Ta2PdRh3Al2 (I4mm)

This crystal was modelled from TaRh2Al (P4/mmm) by replacing 25% of the Rh by Pd in an ordered pattern.

r2SCAN: meta-GGA DFT (our DFT code), gave the structure
PBEsol: plane-wave DFT (our DFT code), relaxed for itself
RPA@r2SCAN: random-phase approximation (VASP), at the r2SCAN geometry

Computing times, on virtual CPUs of a shared AMD EPYC server
Method | k-points | One run
r2SCAN (our DFT code) | 10×10×10 | 2.1 min on 1 CPU
PBEsol (our DFT code) | 10×10×10 | 81 s on 1 CPU
SCAN+rVV10 (VASP) | 10×10×10 | not given
RPA@r2SCAN (VASP) | n/a | not given
One run is the wall time to compute the 8-atom cell from scratch, at fixed geometry with those k-points, plus any analysis of its bands, orbitals and charges, which differs between methods. The RPA's time for a cell covers about twenty starts of its program, on the primitive cell and several k-meshes, which count as one run.

The RPA's numerical error is about 5 meV per atom in a crystal with a clear gap and 15 in one without, or at times three times that, so it doesn't resolve smaller differences. The density of states is a broadened average over interpolated bands, and can be 20% or more from the value at the Fermi level itself.

The crystal is tetragonal (I4mm). Its primitive cell in JSON:
{"lattice_angstrom": [[-2.8688, 2.8688, 0.0], [-2.8688, -2.8688, 0.0], [2.8688, 0.0, 7.0635]], "species": ["Al", "Al", "Pd", "Rh", "Rh", "Rh", "Ta", "Ta"], "fractional": [[0.2526, 0.7526, 0.5052], [0.7526, 0.2526, 0.5052], [0.1391, 0.1391, 0.2781], [0.6366, 0.6366, 0.2732], [0.3623, 0.3623, 0.7247], [0.862, 0.862, 0.724], [0.9974, 0.4974, 0.9948], [0.4974, 0.9974, 0.9948]]}

At 0 K, r2SCAN finds no imaginary vibration at the zone centre. Its r2SCAN energy of mixing from TaRh2Al and TaPd2Al in the P4/mmm structure is −12 meV/atom. In RPA@r2SCAN (VASP), at the r2SCAN geometry, this crystal's energy of mixing from TaRh2Al and TaPd2Al in the P4/mmm structure is −16.6 meV/atom. Between two structures, the frozen 4f shell of Ta can add up to 5 meV per atom for each 1% by which their volumes differ.

Formation energy (eV/atom): r2SCAN gives −0.806, PBEsol gives −0.774, RPA@r2SCAN gives −0.776
Volume per atom (Å³): r2SCAN gives 14.53, PBEsol gives 14.37
Bulk modulus (GPa): PBEsol gives 229
Density of states within 0.4 eV of E_F (states/eV per atom): r2SCAN gives 0.39, PBEsol gives 0.41

It has no band gap in r2SCAN, and the states at the Fermi level are mainly Ta d and Rh d.